Ta4Mo5 (I4/mmm)

The starting structure is a calculated one from the Alexandria database (agm003267173).

The geometry is from r2SCAN (our DFT code, 500 eV cutoff) under symmetry constraints. Single-point runs followed with the hybrid HSE06 (our DFT code). Values from PBEsol (our DFT code) and the machine-learned potential PET-MAD-S 1.6 follow a separate relaxation.

Computing times, on virtual CPUs of a shared AMD EPYC server
Method | k-points | One run
r2SCAN (our DFT code) | 9×9×9 | 69 s on 1 CPU
r2SCAN (VASP) | 9×9×9 | not given
PBEsol (our DFT code) | 9×9×9 | 46 s on 1 CPU
MS0 (VASP) | 9×9×9 | not given
r2SCAN+SOC (our DFT code) | 9×9×9 | 83 s on 2 CPUs
HSE06 (our DFT code) | 9×9×9 | 47 s on 16 CPUs
PET-MAD-S 1.6 | n/a | under 1 s on 1 CPU
One run is the wall time to compute the 9-atom cell from scratch, at fixed geometry with those k-points, plus any analysis of its bands, orbitals and charges, which differs between methods.

HSE06 tends to make a metal's bands too wide and its moments too large, so a GGA is often nearer to measurement. The density of states is a broadened average over interpolated bands, and can be 20% or more from the value at the Fermi level itself.

The crystal is tetragonal (I4/mmm). Its primitive cell in fractional coordinates:
a, b, c = 3.203, 7.009, 7.009 Å; α, β, γ = 92.99°, 103.21°, 76.79°
Mo 0 0 0
Mo 0.6662 0 0.3325
Mo 0.3338 0 0.6675
Mo 0.3338 0.3325 0
Mo 0.6662 0.6675 0
Ta 0.6738 0.3262 0.6738
Ta 0.3262 0.6738 0.3262
Ta 0 0.6738 0.6738
Ta 0 0.3262 0.3262

At 0 K, PBEsol finds no imaginary vibration at the zone centre.

Property | r2SCAN | HSE06 | PBEsol | PET-MAD-S 1.6
Formation energy (eV/atom) | −0.120 | n/a | −0.116 | −0.104
Volume per atom (Å³) | 16.57 | n/a | 16.25 | 16.68
Bulk modulus (GPa) | n/a | n/a | 248 | 171
Density of states at E_F (states/eV per atom) | 0.58 | 0.51 | 0.59 | n/a
Shear modulus (GPa) | n/a | n/a | 101 | 79
Debye temperature from elasticity (K) | n/a | n/a | 359 | 316
Highest phonon at Γ (cm⁻¹) | n/a | n/a | 251 | 224

It has no band gap in r2SCAN, and the states at the Fermi level are mainly Ta d and Mo d. It has none in HSE06 either.